Relaxed structures from a DFT study of Cr on B's site in BP (F-43m)

They can include metastable forms and reference structures, such as a clean host or a free molecule. Learned potentials proposed many of the starting structures, and made any amorphous part.

A periodic cell (B26CrP27, charge +3), relaxed in r2SCAN:
54
Lattice="-6.8043 0 6.8043 0 6.8043 6.8043 -6.8043 6.8043 0" pbc="T T T"
B -2.255 2.269 0.028
B -4.535 4.545 0.023
B -2.257 0.031 2.284
B -4.535 2.27 2.279
B -0.003 2.296 2.295
B -6.775 4.547 2.283
B -2.292 4.52 2.255
B -4.517 6.802 2.29
P -3.41 3.402 3.402
P -5.662 5.693 3.415
P -7.917 7.952 3.418
B -4.531 0.02 4.549
B -2.286 2.261 4.524
B -4.547 4.529 4.525
B -6.779 2.274 4.552
B -9.059 4.547 4.558
B -6.792 6.818 4.554
B -4.515 9.089 4.576
P -5.665 3.421 5.684
P -7.923 5.685 5.682
P -3.491 5.675 5.681
Cr -1.066 5.724 5.728
P -10.195 7.943 5.684
P -5.661 7.952 5.683
P -7.941 10.123 5.678
B -4.524 2.285 6.792
B -2.301 4.518 6.798
B -6.793 4.551 6.816
B -9.063 6.813 6.813
B -4.538 6.832 6.84
B -6.783 9.077 6.837
P -7.917 3.42 7.943
P -10.197 5.692 7.938
P -5.662 5.682 7.944
P -7.933 7.946 7.94
P -12.405 8.024 8.031
P -3.392 7.953 7.952
P -10.2 10.211 8.002
P -5.657 10.217 7.952
P -7.901 12.513 8.022
B -4.522 4.578 9.091
B -6.782 6.832 9.068
B -9.029 9.087 9.094
P -7.932 5.672 10.101
P -5.662 7.946 10.217
P -10.204 7.995 10.212
P -12.416 10.207 10.214
P -7.922 10.231 10.231
P -10.181 12.486 10.229
B -6.81 4.521 11.286
B -9.086 6.792 11.297
P -7.894 8.007 12.513
P -10.183 10.226 12.496
P -12.409 12.497 12.494

A periodic cell (B26CrP27, charge +3, atomic moments summing to 1.8 μB), relaxed in r2SCAN:
54
Lattice="-6.8043 0 6.8043 0 6.8043 6.8043 -6.8043 6.8043 0" pbc="T T T"
Cr -6.814 6.81 0.21
B -2.303 0.021 2.284
B -4.499 6.785 2.285
P -3.401 3.403 3.4
P -5.675 5.671 3.406
P -7.931 7.939 3.405
B -4.53 0.017 4.515
B -6.791 2.274 4.516
B -2.265 2.269 4.514
B -4.537 4.537 4.514
B -6.803 6.805 4.512
P -5.67 3.413 5.664
P -7.934 5.673 5.676
P -3.416 5.67 5.662
P -10.191 7.94 5.662
P -5.672 7.937 5.676
P -7.935 10.197 5.663
B -4.497 2.306 6.755
B -6.8 4.54 6.781
B -2.305 4.499 6.755
B -9.069 6.807 6.78
B -4.537 6.804 6.78
B -6.807 9.071 6.781
P -7.934 3.411 7.937
P -10.198 5.67 7.936
P -5.669 5.674 7.947
P -7.937 7.937 7.947
P -3.409 7.94 7.936
P -5.672 10.199 7.938
P -10.206 10.207 7.952
P -12.275 8.134 8.093
P -8.137 12.274 8.097
B -6.815 2.309 9.091
B -9.069 4.538 9.051
B -4.542 4.545 9.065
B -6.803 6.805 9.052
B -9.064 9.066 9.065
B -4.537 9.072 9.051
B -6.79 11.3 9.092
P -7.938 5.669 10.202
P -10.195 7.937 10.228
P -5.668 7.942 10.202
P -12.475 10.224 10.231
P -7.936 10.191 10.231
P -10.218 12.479 10.23
B -6.815 4.534 11.321
B -9.078 6.789 11.318
B -11.338 9.077 11.329
B -9.074 11.339 11.33
P -8.018 8.013 12.373
P -12.4 12.409 12.381
P -10.207 10.209 12.492
B -9.085 9.088 13.589
B -11.328 11.329 13.59

A periodic cell (B26CrP27, charge -1), relaxed in r2SCAN:
54
Lattice="-6.8043 0 6.8043 0 6.8043 6.8043 -6.8043 6.8043 0" pbc="T T T"
Cr -6.795 6.797 0.007
B -6.798 4.51 2.287
B -9.082 6.798 2.286
B -4.51 6.798 2.287
P -3.394 3.396 3.392
P -5.665 5.666 3.389
P -7.927 7.93 3.388
B -4.532 4.534 4.538
B -6.796 6.798 4.532
B -9.06 9.062 4.537
P -5.667 3.391 5.659
P -7.932 5.662 5.658
P -3.389 5.668 5.66
P -10.204 7.928 5.66
P -5.66 7.934 5.658
P -7.926 10.206 5.66
B -6.796 4.527 6.802
B -9.067 6.798 6.802
B -4.525 6.798 6.802
B -11.318 9.082 6.8
B -6.797 9.068 6.802
B -9.078 11.319 6.801
P -7.93 3.389 7.923
P -10.205 5.664 7.923
P -5.661 5.663 7.93
P -7.932 7.933 7.931
P -3.387 7.932 7.923
P -10.199 10.2 7.914
P -5.663 10.206 7.923
P -12.391 8.008 8.018
P -8.005 12.391 8.018
B -9.061 4.533 9.065
B -6.796 6.798 9.073
B -13.598 9.085 9.09
B -9.066 9.068 9.072
B -4.532 9.062 9.065
B -11.332 11.333 9.071
P -7.929 5.665 10.202
P -10.197 7.919 10.196
P -5.664 7.932 10.202
P -12.479 10.201 10.195
P -7.918 10.199 10.195
P -10.2 12.481 10.196
B -9.083 6.807 11.32
B -11.33 9.069 11.335
B -6.807 9.088 11.318
B -13.59 11.313 11.317
B -9.067 11.332 11.335
B -11.314 13.594 11.319
P -8.015 8.02 12.382
P -12.381 12.379 12.381
P -10.198 10.2 12.473
B -9.088 9.09 13.587
B -11.309 11.31 13.588

A periodic cell (B26CrP27, charge -1, atomic moments summing to 1.5 μB), relaxed in r2SCAN:
54
Lattice="-6.8043 0 6.8043 0 6.8043 6.8043 -6.8043 6.8043 0" pbc="T T T"
B -2.318 2.318 0.012
B -4.485 4.488 0.012
B -4.541 2.264 2.289
B -6.803 4.535 2.278
B -2.262 4.543 2.289
B -9.076 6.803 2.282
B -4.531 6.808 2.282
B -6.804 9.075 2.278
P -3.401 3.403 3.411
P -5.672 5.675 3.397
P -7.935 7.936 3.397
B -6.811 2.309 4.53
B -9.07 4.537 4.545
B -11.301 6.798 4.532
B -6.804 6.806 4.545
B -2.306 6.812 4.532
B -4.537 9.074 4.545
B -6.797 11.302 4.53
B -4.541 4.543 4.553
B -9.066 9.068 4.553
P -5.67 3.404 5.678
P -7.937 5.671 5.672
P -3.405 5.673 5.678
P -10.202 7.938 5.678
P -5.671 7.94 5.672
P -7.937 10.207 5.678
B -6.805 4.538 6.821
B -9.069 6.803 6.821
B -4.538 6.808 6.821
B -11.332 9.08 6.819
B -6.802 9.073 6.821
B -9.08 11.336 6.819
P -7.941 3.402 7.94
P -10.206 5.669 7.942
P -5.67 5.671 7.949
P -7.937 7.94 7.949
P -3.401 7.942 7.942
P -10.206 10.208 7.928
P -5.666 10.209 7.94
P -12.441 7.97 7.99
P -7.97 12.445 7.99
B -6.804 6.805 9.097
B -9.074 9.077 9.084
B -11.338 11.338 9.084
P -7.932 5.677 10.231
P -10.216 7.933 10.196
P -5.675 7.933 10.231
P -12.484 10.193 10.192
P -7.928 10.222 10.192
P -10.195 12.482 10.197
P -8.118 8.13 12.361
P -12.293 12.285 12.361
P -10.206 10.207 12.481
Cr -6.804 6.805 13.406

A periodic cell (B26CrP27, charge -1, atomic moments summing to 2.8 μB), relaxed in r2SCAN:
54
Lattice="-6.8043 0 6.8043 0 6.8043 6.8043 -6.8043 6.8043 0" pbc="T T T"
B -2.296 2.3 0.003
B -4.507 4.506 0.003
B -6.802 4.525 2.3
B -9.083 6.808 2.3
B -4.525 6.802 2.3
B -6.806 9.086 2.3
P -3.401 3.403 3.403
P -5.673 5.674 3.406
P -7.935 7.937 3.406
B -6.809 2.3 4.512
B -9.072 4.536 4.548
B -11.309 6.801 4.511
B -2.298 6.81 4.511
B -4.535 9.075 4.548
B -6.798 11.311 4.512
B -4.537 4.538 4.552
B -6.804 6.805 4.552
B -9.07 9.073 4.552
P -5.674 3.398 5.671
P -7.94 5.669 5.672
P -3.397 5.676 5.671
P -10.21 7.935 5.671
P -5.667 7.942 5.672
P -7.933 10.212 5.671
B -6.805 4.536 6.816
B -9.075 6.803 6.816
B -4.533 6.807 6.816
B -11.337 9.077 6.813
B -6.802 9.075 6.816
B -9.074 11.338 6.813
P -7.938 3.394 7.936
P -10.216 5.669 7.936
P -5.668 5.671 7.942
P -7.939 7.94 7.941
P -3.391 7.941 7.936
P -10.206 10.208 7.935
P -5.669 10.217 7.936
P -12.405 8.011 8.053
P -8.007 12.404 8.053
B -9.068 4.541 9.076
B -6.804 6.806 9.084
B -9.07 9.072 9.085
B -4.539 9.07 9.076
B -11.341 11.343 9.085
P -7.94 5.669 10.208
P -10.209 7.929 10.203
P -5.668 7.941 10.208
P -12.485 10.205 10.204
P -7.927 10.21 10.204
P -10.202 12.486 10.204
P -8.106 8.111 12.319
P -12.305 12.304 12.319
P -10.206 10.207 12.488
Cr -6.804 6.805 13.492

A periodic cell (B26CrP27, charge -3), relaxed in r2SCAN:
54
Lattice="-6.8043 0 6.8043 0 6.8043 6.8043 -6.8043 6.8043 0" pbc="T T T"
B -2.285 4.52 2.285
B -4.558 6.803 2.284
B -6.807 9.052 2.282
P -3.426 3.38 3.413
P -5.685 5.652 3.397
P -7.958 7.926 3.398
B -4.553 4.525 4.552
B -6.819 6.792 4.55
B -2.281 6.795 4.566
B -9.087 9.058 4.552
B -4.548 9.062 4.556
B -6.815 11.326 4.563
Cr -5.71 1.094 5.707
P -5.689 3.434 5.68
P -3.408 5.647 5.676
P -7.956 5.656 5.687
P -10.18 7.926 5.68
P -5.685 7.926 5.684
P -7.964 10.203 5.675
B -6.821 4.526 6.832
B -9.087 6.793 6.83
B -4.547 6.788 6.823
B -2.279 9.048 6.808
B -6.823 9.064 6.823
B -9.071 11.342 6.84
B -4.558 11.329 6.807
B -11.304 9.117 6.902
P -7.952 3.374 7.947
P -10.235 5.659 7.947
P -10.19 10.223 7.942
P -7.915 12.505 7.901
P -5.688 5.656 7.957
P -7.956 7.923 7.957
P -3.405 7.927 7.954
P -12.438 7.979 7.971
P -5.684 10.207 7.952
B -6.83 6.782 9.096
B -9.084 9.067 9.096
B -4.557 9.054 9.088
B -11.346 11.333 9.095
B -6.839 11.343 9.075
B -9.074 13.577 9.078
P -7.959 5.651 10.226
P -10.216 7.915 10.219
P -5.7 7.912 10.181
P -12.498 10.197 10.216
P -7.933 10.2 10.208
P -10.213 12.485 10.209
B -6.907 9.08 11.329
B -11.343 13.505 11.324
B -9.084 11.33 11.354
P -7.978 7.926 12.475
P -10.214 10.197 12.495
P -12.484 12.429 12.465

A periodic cell (B26CrP27, charge -3, atomic moments summing to 1.3 μB), relaxed in r2SCAN:
54
Lattice="-6.8043 0 6.8043 0 6.8043 6.8043 -6.8043 6.8043 0" pbc="T T T"
B -2.283 4.52 2.288
B -4.558 6.802 2.279
B -6.812 9.047 2.281
P -3.42 3.385 3.414
P -5.692 5.654 3.395
P -7.958 7.918 3.399
B -4.549 4.537 4.553
B -6.821 6.787 4.559
B -2.284 6.799 4.561
B -9.072 9.061 4.555
B -4.553 9.058 4.557
B -6.81 11.331 4.562
P -5.689 3.446 5.682
P -7.959 5.653 5.682
P -3.401 5.654 5.682
P -10.165 7.921 5.685
P -5.692 7.919 5.679
P -7.953 10.211 5.682
Cr -5.75 1.053 5.755
B -6.829 4.528 6.833
B -9.082 6.786 6.835
B -4.547 6.792 6.825
B -6.816 9.065 6.826
B -2.286 9.051 6.802
B -9.073 11.34 6.842
B -4.551 11.327 6.798
B -11.297 9.127 6.867
P -7.958 3.374 7.941
P -10.232 5.653 7.942
P -10.198 10.215 7.945
P -5.681 10.21 7.947
P -7.914 12.499 7.916
P -5.688 5.651 7.954
P -7.96 7.929 7.954
P -3.401 7.925 7.95
P -12.466 7.953 7.963
B -6.83 6.787 9.088
B -9.089 9.067 9.104
B -4.547 9.061 9.081
B -11.35 11.324 9.101
B -6.839 11.338 9.079
B -9.079 13.572 9.085
P -7.955 5.656 10.224
P -10.219 7.917 10.217
P -5.694 7.916 10.158
P -12.499 10.194 10.217
P -7.926 10.201 10.208
P -10.217 12.481 10.21
B -6.873 9.093 11.331
B -11.318 13.554 11.326
B -9.09 11.322 11.353
P -7.993 7.93 12.471
P -10.219 10.192 12.482
P -12.491 12.427 12.479

A periodic cell (B26CrP27, charge -2, atomic moments summing to 0.8 μB), relaxed in r2SCAN:
54
Lattice="-6.8043 0 6.8043 0 6.8043 6.8043 -6.8043 6.8043 0" pbc="T T T"
B -2.286 4.517 2.289
B -4.547 6.805 2.278
B -6.807 9.058 2.278
P -3.425 3.38 3.413
P -5.684 5.658 3.395
P -7.953 7.926 3.396
B -4.548 4.532 4.548
B -6.815 6.794 4.549
B -9.077 9.06 4.549
B -2.284 6.789 4.565
B -4.547 9.063 4.554
B -6.822 11.327 4.565
Cr -5.732 1.071 5.741
P -5.68 3.448 5.691
P -3.409 5.648 5.682
P -7.954 5.659 5.68
P -10.163 7.93 5.694
P -5.683 7.927 5.682
P -7.963 10.202 5.682
B -6.83 4.53 6.828
B -9.08 6.785 6.83
B -4.55 6.79 6.824
B -6.82 9.062 6.823
B -2.283 9.056 6.809
B -9.076 11.338 6.839
B -4.549 11.328 6.807
B -11.295 9.127 6.865
P -7.955 3.379 7.945
P -10.226 5.656 7.946
P -5.683 10.207 7.949
P -7.926 12.491 7.92
P -5.691 5.654 7.952
P -7.958 7.925 7.953
P -3.404 7.924 7.951
P -12.462 7.951 7.959
P -10.197 10.219 7.962
B -6.838 6.777 9.088
B -9.079 9.065 9.102
B -4.55 9.058 9.081
B -11.354 11.336 9.1
B -6.832 11.341 9.076
B -9.075 13.582 9.08
P -7.961 5.65 10.226
P -10.213 7.918 10.223
P -5.7 7.911 10.152
P -12.497 10.2 10.222
P -7.927 10.205 10.208
P -10.213 12.485 10.21
B -6.892 9.066 11.325
B -11.349 13.532 11.321
B -9.084 11.33 11.353
P -7.993 7.927 12.478
P -10.214 10.197 12.49
P -12.489 12.423 12.48

A periodic cell (B26CrP27, charge -2, atomic moments summing to 2.1 μB), relaxed in r2SCAN:
54
Lattice="-6.8043 0 6.8043 0 6.8043 6.8043 -6.8043 6.8043 0" pbc="T T T"
B -2.282 4.522 2.28
B -4.557 6.803 2.277
B -6.811 9.047 2.28
P -3.419 3.385 3.411
P -5.693 5.657 3.393
P -7.956 7.917 3.396
B -4.554 4.533 4.546
B -9.075 9.056 4.547
B -6.82 6.79 4.551
B -2.289 6.798 4.552
B -4.552 9.058 4.556
B -6.811 11.318 4.55
P -5.684 3.432 5.688
P -7.956 5.655 5.682
P -3.406 5.652 5.679
P -10.166 7.93 5.693
P -5.689 7.922 5.681
P -7.958 10.206 5.68
Cr -5.757 1.052 5.779
B -6.821 4.525 6.834
B -9.081 6.79 6.838
B -4.548 6.788 6.822
B -2.289 9.048 6.811
B -6.821 9.064 6.822
B -4.554 11.317 6.808
B -9.065 11.351 6.835
B -11.266 9.147 6.872
P -7.956 3.371 7.942
P -10.236 5.654 7.941
P -10.18 10.236 7.948
P -7.912 12.507 7.909
P -5.682 5.652 7.956
P -7.959 7.932 7.957
P -3.405 7.918 7.953
P -12.436 7.984 7.968
P -5.689 10.205 7.951
B -6.832 6.781 9.084
B -9.089 9.072 9.102
B -4.548 9.06 9.074
B -11.346 11.326 9.103
B -6.843 11.341 9.076
B -9.079 13.568 9.085
P -5.696 7.925 10.149
P -7.958 5.65 10.225
P -10.222 7.923 10.217
P -12.494 10.188 10.216
P -7.941 10.211 10.206
P -10.214 12.474 10.215
B -6.876 9.091 11.306
B -11.334 13.55 11.321
B -9.09 11.327 11.359
P -8.005 7.92 12.493
P -10.219 10.19 12.49
P -12.506 12.399 12.497

A periodic cell (B26CrP27, atomic moments summing to 0.9 μB), relaxed in r2SCAN:
54
Lattice="-6.8043 0 6.8043 0 6.8043 6.8043 -6.8043 6.8043 0" pbc="T T T"
Cr -6.799 6.804 0.085
B -2.296 0.004 2.295
B -6.795 4.514 2.291
B -6.803 9.094 2.29
P -3.397 3.402 3.384
P -5.666 5.676 3.391
P -7.931 7.933 3.392
B -9.069 4.535 4.535
B -4.532 4.54 4.528
B -6.799 6.804 4.532
B -9.065 9.07 4.528
P -5.671 3.402 5.649
P -3.397 5.678 5.649
P -10.201 7.931 5.649
P -7.926 10.207 5.649
P -7.933 5.669 5.659
P -5.665 7.939 5.658
B -4.509 2.29 6.772
B -6.798 4.532 6.797
B -2.285 4.515 6.772
B -9.069 6.805 6.797
B -4.529 6.804 6.797
B -6.799 9.076 6.797
P -7.93 3.397 7.921
P -10.203 5.671 7.921
P -5.665 5.67 7.922
P -7.932 7.939 7.922
P -3.395 7.937 7.921
P -10.201 10.207 7.921
P -5.668 10.213 7.921
P -12.336 8.06 8.042
P -8.065 12.352 8.042
B -9.065 4.537 9.059
B -4.536 4.538 9.068
B -11.3 6.802 9.101
B -6.798 6.805 9.062
B -9.062 9.071 9.066
B -4.534 9.073 9.058
P -7.932 5.669 10.185
P -10.19 7.934 10.205
P -5.665 7.941 10.186
P -12.477 10.209 10.2
P -7.927 10.203 10.201
P -10.211 12.48 10.203
B -6.797 4.522 11.308
B -9.077 6.804 11.311
B -4.521 6.804 11.311
B -11.334 9.074 11.339
B -6.8 9.087 11.308
P -8 8.011 12.369
P -12.402 12.401 12.369
P -10.2 10.206 12.472
B -9.081 9.085 13.594
B -11.32 11.327 13.593

A periodic cell (B26CrP27, charge +2, atomic moments summing to 2.4 μB), relaxed in r2SCAN:
54
Lattice="-6.8043 0 6.8043 0 6.8043 6.8043 -6.8043 6.8043 0" pbc="T T T"
B -2.277 2.296 0.019
B -4.511 4.529 0.019
B -2.283 0.025 2.305
B -4.521 2.285 2.288
B -0.015 2.263 2.258
B -6.783 4.523 2.305
B -4.546 6.787 2.254
P -3.387 3.417 3.41
P -5.663 5.682 3.421
P -7.927 7.947 3.421
B -6.782 2.3 4.533
B -2.26 2.282 4.54
B -9.068 4.542 4.547
B -4.523 4.545 4.539
B -11.311 6.83 4.534
B -6.796 6.814 4.551
B -4.532 9.079 4.551
P -5.664 3.43 5.671
P -7.932 5.678 5.675
P -3.446 5.699 5.692
P -10.182 7.945 5.671
P -5.663 7.945 5.681
P -7.909 10.161 5.691
Cr -0.949 5.858 5.88
B -4.553 2.254 6.765
B -6.797 4.553 6.812
B -9.058 6.813 6.812
B -4.534 6.836 6.838
B -6.774 9.074 6.838
B -9.119 11.293 6.838
P -7.93 3.422 7.938
P -10.19 5.678 7.937
P -5.665 5.683 7.942
P -7.928 7.944 7.943
P -12.405 8.013 8.01
P -3.392 7.958 7.955
P -10.223 10.192 7.982
P -5.653 10.217 7.955
P -7.985 12.43 8.097
B -9.068 4.542 9.077
B -4.537 4.553 9.08
B -6.777 6.833 9.076
B -9.057 9.073 9.08
P -7.919 5.688 10.155
P -10.22 7.966 10.195
P -5.655 7.955 10.218
P -12.452 10.193 10.193
P -7.932 10.214 10.224
P -10.202 12.481 10.223
B -9.099 6.852 11.293
B -13.553 11.315 11.296
P -7.971 8.069 12.442
P -12.349 12.44 12.437
P -10.198 10.217 12.486

A periodic cell (B26CrP27, charge -1), relaxed in r2SCAN:
54
Lattice="-6.8043 0 6.8043 0 6.8043 6.8043 -6.8043 6.8043 0" pbc="T T T"
B -4.494 2.287 2.277
B -6.778 4.551 2.263
B -9.039 6.805 2.265
P -3.359 3.421 3.4
P -5.633 5.678 3.393
P -7.907 7.949 3.392
B -9.039 4.542 4.54
B -4.508 4.545 4.535
B -6.771 6.813 4.538
B -9.041 9.076 4.534
B -6.764 2.277 4.554
B -11.303 6.818 4.552
P -5.626 3.412 5.669
P -7.905 5.679 5.666
P -3.428 5.682 5.683
Cr -1.068 5.718 5.728
P -5.633 7.948 5.668
P -10.171 7.955 5.668
P -7.903 10.154 5.677
B -9.037 2.276 6.793
B -6.769 4.547 6.809
B -11.303 4.55 6.796
B -9.035 6.814 6.811
B -4.509 6.827 6.821
B -11.315 9.072 6.807
B -6.754 9.076 6.817
B -9.092 11.284 6.813
P -7.906 3.404 7.933
P -10.179 5.678 7.934
P -5.631 5.683 7.938
P -12.454 7.936 7.938
P -7.893 7.951 7.936
P -3.361 7.953 7.933
P -5.631 10.226 7.931
P -7.868 12.524 7.943
P -10.18 10.205 7.973
B -9.038 4.545 9.069
B -11.315 6.811 9.068
B -6.743 6.836 9.073
B -13.576 9.071 9.067
B -9.026 9.074 9.088
B -11.314 11.354 9.091
P -7.882 5.695 10.128
P -10.178 7.936 10.195
P -5.623 7.958 10.216
P -12.457 10.201 10.193
P -7.892 10.215 10.211
P -10.174 12.492 10.212
B -9.034 6.856 11.294
B -11.307 9.08 11.342
B -13.516 11.35 11.299
P -7.884 7.978 12.489
P -10.174 10.215 12.476
P -12.404 12.495 12.478

A periodic cell (B63CrP64, charge +1, atomic moments summing to 1.7 μB), relaxed in r2SCAN:
128
Lattice="-9.0723 0 9.0723 0 9.0723 9.0723 -9.0723 9.0723 0" pbc="T T T"
B -2.298 2.3 0.013
B -4.533 4.532 0.006
B -6.766 6.768 0.015
B -2.307 0.021 2.309
B -4.54 2.27 2.271
B -0.012 2.303 2.303
B -6.803 4.534 2.271
B -2.271 4.539 2.272
B -9.061 6.768 2.31
B -4.534 6.802 2.271
B -6.771 9.069 2.304
P -3.403 3.405 3.404
P -5.67 5.672 3.403
P -7.937 7.943 3.416
P -10.205 10.211 3.417
B -4.537 0.01 4.538
B -6.804 2.269 4.535
B -2.27 2.27 4.542
B -9.067 4.531 4.54
B -4.536 4.535 4.54
B -0.007 4.533 4.536
B -11.338 6.803 4.545
B -6.802 6.801 4.54
B -2.268 6.804 4.536
B -9.072 9.072 4.544
B -4.535 9.069 4.538
B -6.805 11.337 4.542
P -5.671 3.403 5.672
P -7.939 5.674 5.673
P -3.401 5.673 5.672
P -10.206 7.941 5.676
P -5.672 7.941 5.673
P -12.472 10.209 5.674
P -7.939 10.208 5.676
P -10.207 12.474 5.674
B -6.767 0.02 6.769
B -9.063 2.299 6.778
B -11.34 4.539 6.807
B -6.803 4.538 6.804
B -13.603 6.803 6.808
B -9.072 6.804 6.807
B -4.538 6.803 6.804
B -0.012 6.769 6.769
B -11.34 9.072 6.808
B -6.805 9.071 6.807
B -2.298 9.069 6.777
B -13.605 11.341 6.805
B -9.072 11.339 6.808
B -4.539 11.338 6.807
B -11.34 13.607 6.806
B -6.805 13.603 6.807
P -7.939 3.415 7.939
P -10.206 5.674 7.94
P -5.673 5.675 7.938
P -12.472 7.941 7.941
P -7.939 7.94 7.939
P -3.413 7.943 7.938
P -14.731 10.21 7.942
P -10.206 10.208 7.939
P -5.673 10.208 7.94
P -12.471 12.474 7.938
P -7.939 12.474 7.941
P -10.205 14.735 7.941
B -6.773 2.301 9.062
B -9.072 4.54 9.075
B -4.537 4.533 9.066
B -11.34 6.804 9.075
B -6.805 6.805 9.074
B -2.306 6.769 9.062
B -13.604 9.072 9.075
B -9.072 9.071 9.074
B -4.54 9.072 9.075
B -11.339 11.338 9.074
B -6.805 11.339 9.074
B -9.072 13.604 9.075
Cr -9.064 18.084 9.094
P -10.208 3.415 10.209
P -12.473 5.673 10.207
P -7.939 5.675 10.207
P -14.732 7.942 10.21
P -10.206 7.94 10.207
P -5.674 7.942 10.207
P -12.471 10.207 10.208
P -7.939 10.208 10.206
P -3.414 10.212 10.207
P -14.726 12.493 10.212
P -10.206 12.473 10.207
P -5.672 12.475 10.207
P -12.497 14.722 10.21
P -7.94 14.735 10.208
P -16.894 10.336 10.326
P -10.359 16.872 10.359
B -6.805 4.54 11.342
B -9.073 6.805 11.341
B -4.543 6.803 11.341
B -11.339 9.071 11.342
B -6.806 9.072 11.341
B -13.605 11.338 11.342
B -9.072 11.338 11.341
B -11.339 13.602 11.342
P -10.208 5.674 12.473
P -12.473 7.94 12.474
P -7.94 7.941 12.473
P -14.726 10.209 12.493
P -10.206 10.208 12.473
P -5.674 10.21 12.473
P -17.006 12.493 12.492
P -12.476 12.476 12.476
P -7.938 12.475 12.473
P -14.742 14.743 12.475
P -10.209 14.722 12.498
P -12.496 17.006 12.497
B -6.805 6.803 13.604
B -9.072 9.072 13.606
B -11.34 11.338 13.607
B -13.608 13.608 13.611
P -10.208 7.943 14.735
P -12.49 10.208 14.729
P -7.941 10.211 14.734
P -14.742 12.475 14.743
P -10.21 12.49 14.73
P -17.009 14.723 14.722
P -12.474 14.743 14.744
P -14.722 17.007 14.723
P -10.314 10.324 16.907
P -16.863 16.874 16.864
P -12.488 12.49 17.009
P -14.722 14.723 17.011

A periodic cell (B63CrP64, charge +1, atomic moments summing to 1.7 μB), relaxed in r2SCAN:
128
Lattice="-9.0723 0 9.0723 0 9.0723 9.0723 -9.0723 9.0723 0" pbc="T T T"
B -2.301 2.303 0.014
B -4.535 4.535 0.01
B -6.769 6.77 0.012
B -2.303 0.013 2.304
B -4.54 2.269 2.273
B -0.013 2.304 2.304
B -6.804 4.533 2.272
B -2.27 4.541 2.273
B -9.061 6.77 2.305
B -4.534 6.803 2.272
B -6.769 9.062 2.305
P -3.401 3.401 3.404
P -5.672 5.671 3.404
P -7.94 7.939 3.416
P -10.207 10.207 3.415
B -4.536 0.004 4.539
B -6.801 2.271 4.535
B -9.067 4.535 4.54
B -4.536 4.537 4.536
B -0.006 4.536 4.538
B -11.341 6.804 4.541
B -6.804 6.804 4.541
B -2.271 6.801 4.536
B -9.074 9.073 4.545
B -4.536 9.065 4.54
B -11.342 11.342 4.543
B -6.804 11.342 4.542
P -5.669 3.404 5.672
P -7.938 5.671 5.673
P -3.404 5.669 5.673
P -10.208 7.937 5.675
P -5.671 7.937 5.674
P -12.475 10.206 5.672
P -7.938 10.208 5.675
P -10.207 12.474 5.673
B -6.77 0.013 6.771
B -9.059 2.303 6.772
B -4.532 2.271 6.804
B -11.34 4.539 6.807
B -6.801 4.541 6.804
B -2.271 4.533 6.805
B -13.605 6.805 6.806
B -9.071 6.806 6.806
B -4.54 6.802 6.806
B -0.013 6.769 6.77
B -11.34 9.074 6.806
B -6.806 9.071 6.807
B -2.303 9.06 6.771
B -9.075 11.34 6.806
B -4.539 11.34 6.807
B -6.805 13.605 6.807
P -7.937 3.415 7.94
P -10.207 5.675 7.939
P -5.67 5.67 7.942
P -12.47 7.937 7.938
P -7.938 7.938 7.942
P -3.415 7.939 7.941
P -14.731 10.207 7.939
P -10.206 10.205 7.941
P -5.674 10.207 7.94
P -12.476 12.475 7.942
P -7.937 12.469 7.939
P -10.206 14.73 7.94
B -6.77 2.304 9.061
B -9.072 4.543 9.075
B -4.537 4.536 9.072
B -11.34 6.806 9.076
B -6.804 6.805 9.074
B -2.304 6.77 9.062
B -13.602 9.073 9.073
B -9.072 9.072 9.074
B -4.543 9.073 9.076
B -11.34 11.341 9.073
B -6.805 11.34 9.077
B -9.072 13.602 9.074
Cr -9.068 18.135 9.072
P -10.208 3.415 10.209
P -12.473 5.672 10.209
P -7.937 5.673 10.21
P -14.73 7.939 10.207
P -10.205 7.939 10.208
P -5.673 7.936 10.21
P -12.471 10.207 10.209
P -7.939 10.204 10.209
P -3.414 10.207 10.209
P -14.725 12.492 10.211
P -10.208 12.472 10.209
P -5.671 12.473 10.21
P -12.494 14.723 10.21
P -7.939 14.731 10.207
P -16.882 10.339 10.337
P -10.344 16.876 10.344
B -6.804 4.539 11.343
B -9.073 6.805 11.342
B -4.538 6.804 11.344
B -11.34 9.071 11.341
B -6.804 9.073 11.342
B -13.605 11.341 11.343
B -9.071 11.341 11.342
B -11.34 13.606 11.343
P -10.205 5.671 12.476
P -12.473 7.938 12.476
P -7.937 7.937 12.473
P -14.723 10.209 12.496
P -10.206 10.206 12.473
P -5.67 10.205 12.477
P -17.009 12.493 12.495
P -12.473 12.473 12.477
P -7.939 12.473 12.477
P -14.744 14.744 12.477
P -10.207 14.722 12.497
P -12.493 17.011 12.496
B -6.805 6.805 13.608
B -9.071 9.072 13.605
B -11.339 11.339 13.608
B -13.608 13.609 13.609
P -10.206 7.938 14.731
P -12.493 10.209 14.727
P -7.937 10.207 14.733
P -14.742 12.475 14.745
P -10.209 12.492 14.728
P -17.009 14.722 14.725
P -12.474 14.741 14.745
P -14.723 17.01 14.726
P -10.331 10.333 16.886
P -16.876 16.877 16.875
P -12.492 12.493 17.011
P -14.721 14.721 17.011
